Monoclinic Rb4ZnCdSiSn from first principles

Rb4ZnCdSiSn was modelled from Rb4Zn2PbSn (Amm2) by replacing 50% of the Zn by Cd in an ordered pattern, then replacing Pb by Si.

Method
VASP relaxed the cell in HSE06, with PBE PAW potentials (Si, Zn, Rb_sv, Cd, Sn_d), a 500 eV cutoff, Gaussian smearing of 0.02 eV, 25% exact exchange screened at 0.2 1/Å, and energies, forces and stresses corrected to twice the k-points along each axis by r2SCAN's change. A copy was also relaxed with r2SCAN (VASP) and the machine-learned potential MACE-MPA-0.

Computing times, on virtual CPUs of a shared Intel Xeon server
Method | k-points | One run
HSE06 (VASP) | 3×3×3 | 8.3 min on 16 CPUs
r2SCAN (VASP) | 4×4×4 | 3.8 min on 4 CPUs
mBJ (VASP) | 4×4×4 | 4.1 min on 1 CPU
MGGAC (VASP) | 4×4×4 | 7.2 min on 2 CPUs
r2SCANh (VASP) | 2×2×2 | 2.3 min on 4 CPUs
MACE-MPA-0 | n/a | under 1 s on 1 CPU
One run is the wall time to compute the 8-atom cell from scratch, at fixed geometry with those k-points, plus any analysis of its bands, orbitals and charges, which differs between methods. Semilocal runs correct the energies, forces and stresses of HSE06 (VASP) for a coarse k-mesh, and a single run's time leaves them out.

The HSE06 k-mesh is coarse, which can put its gap about 0.05 eV off.

Structure
The crystal is monoclinic (Cm). Its primitive cell in JSON:
{"lattice_angstrom": [[6.6407, 0.0, 0.048], [0.0297, 5.6371, 4.1742], [0.0297, -5.6371, 4.1742]], "species": ["Cd", "Zn", "Rb", "Rb", "Rb", "Rb", "Sn", "Si"], "fractional": [[0.2327, 0.645, 0.645], [0.764, 0.6401, 0.6401], [0.9998, 0.1902, 0.8459], [0.9998, 0.8459, 0.1902], [0.5023, 0.4704, 0.1391], [0.5023, 0.1391, 0.4704], [0.5133, 0.8875, 0.8875], [0.9857, 0.4137, 0.4137]]}

Properties
Band gap (eV): HSE06 gives 0.70, r2SCAN gives 0.53
Formation energy (eV/atom): HSE06 gives −0.087, r2SCAN gives −0.162, MACE-MPA-0 gives −0.056
Volume per atom (Å³): HSE06 gives 39.06, r2SCAN gives 38.24, MACE-MPA-0 gives 38.66
Bulk modulus (GPa): MACE-MPA-0 gives 12

In HSE06 the gap is indirect.

Stability
At 0 K, MACE-MPA-0 finds no imaginary vibration in a supercell of 64 atoms.